Relaxed structures: Ag3Zn2

In Ag3Zn2, every Ag atom was replaced by Cu or Au. Each began in the structure of Ag3Zn2, and the atoms and the lattice relaxed within its symmetry.

Ag3Zn2 (R-3m), relaxed in PBEsol (SIESTA):
{"group": "R-3m", "cell": {"a": 2.82, "c": 33.548}, "sites": [["Ag", "3b", 0, 0, 0.5], ["Ag", "6c", 0, 0, 0.0961], ["Zn", "6c", 0, 0, 0.3023]]}

Cu3Zn2 (R-3m), relaxed in PBEsol (SIESTA):
{"group": "R-3m", "cell": {"a": 2.575, "c": 31.346}, "sites": [["Cu", "3b", 0, 0, 0.5], ["Cu", "6c", 0, 0, 0.1024], ["Zn", "6c", 0, 0, 0.2977]]}

Au3Zn2 (R-3m), relaxed in PBEsol (SIESTA):
{"group": "R-3m", "cell": {"a": 2.855, "c": 33.369}, "sites": [["Au", "3b", 0, 0, 0.5], ["Au", "6c", 0, 0, 0.0941], ["Zn", "6c", 0, 0, 0.3031]]}

Cu3Zn2 (R-3m), held on the lattice of Ag3Zn2, relaxed in PBE (VASP):
{"group": "R-3m", "cell": {"a": 2.91, "c": 34.413}, "sites": [["Cu", "3b", 0, 0, 0.5], ["Cu", "6c", 0, 0, 0.1087], ["Zn", "6c", 0, 0, 0.2856]]}

Cu3Zn2 (R-3m), held on the lattice of Ag3Zn2, relaxed in PBEsol (SIESTA):
{"group": "R-3m", "cell": {"a": 2.82, "c": 33.548}, "sites": [["Cu", "3b", 0, 0, 0.5], ["Cu", "6c", 0, 0, 0.1034], ["Zn", "6c", 0, 0, 0.2963]]}
